Tetragonal Sc2Pd2PBiO2 from first principles

Sc2Pd2PBiO2 was derived from La2Pd2PAsO2 (P4mm) by replacing As by Bi, then replacing La by Sc.

Method
Structure relaxed by r2SCAN in our DFT code. Relaxed separately: the hybrid HSE06 (our DFT code) and PBEsol (our DFT code).

Computing times, on virtual CPUs of a shared Intel Xeon server
Method | k-points | One run
r2SCAN (our DFT code) | 9×9×4 | 2.9 min on 1 CPU
PBEsol (our DFT code) | 9×9×4 | 2.4 min on 1 CPU
mBEEF (VASP) | 9×9×4 | not given
r2SCAN+D3(BJ)-ATM (our DFT code) | 9×9×4 | 70 s on 8 CPUs
HSE06 (our DFT code) | 7×7×3 | 3.3 min on 2 CPUs
PBEsol+DMFT (w2dynamics) | 10×10×4 | not given
One run is the wall time to compute the 8-atom cell from scratch, at fixed geometry with those k-points, plus any analysis of its bands, orbitals and charges, which differs between methods. DMFT's k-points and times are for primitive cells, which can have fewer atoms, and one run covers its bands and all the iterations of its loop.

A machine-learned potential finds that this structure, once disturbed, distorts and gains at least 11 meV per atom. The formation energy's elemental references include orthorhombic P. HSE06 tends to make a metal's bands too wide and its moments too large, so a GGA is often nearer to measurement. The density of states is a broadened average over interpolated bands, and can be 20% or more from the value at the Fermi level itself.

Properties
Property | r2SCAN | HSE06 | PBEsol
Formation energy (eV/atom) | −1.801 | −1.791 | −1.721
Volume per atom (Å³) | 16.98 | 16.96 | 16.57
Bulk modulus (GPa) | n/a | n/a | 76
Density of states at E_F (states/eV per atom) | 0.56 | 0.35 | 0.60
Shear modulus (GPa) | n/a | n/a | 11
Highest phonon at Γ (cm⁻¹) | 549 | n/a | 544

It has no band gap in r2SCAN. It has none in HSE06 either. The machine-learned potential SevenNet-0 has no result, as it relaxes the parent to another structure. Dynamical mean-field theory (PBEsol+DMFT in w2dynamics; U = 5.2 eV and J = 0.7 eV on Pd d; a static U of 8 eV on O p and 2 eV on P p) describes the paramagnet at 600 K. Such results depend on U and J, and some true Mott insulators stay metals. The paramagnet is a Fermi liquid. It has a mass enhancement of 1.0 and no large unscreened d moment.

Stability
At 0 K, r2SCAN finds no imaginary vibration at the zone centre.

Structure
The crystal is tetragonal, P4mm (No. 99), with a = 3.800 Å, c = 9.410 Å. Its sites are O 2c (0, 1/2, 0.111); P 1b (1/2, 1/2, 0.845); Bi 1a (0, 0, 0.461); Pd 2c (0, 1/2, 0.703); Sc 1a (0, 0, 0.001), 1b (1/2, 1/2, 0.194).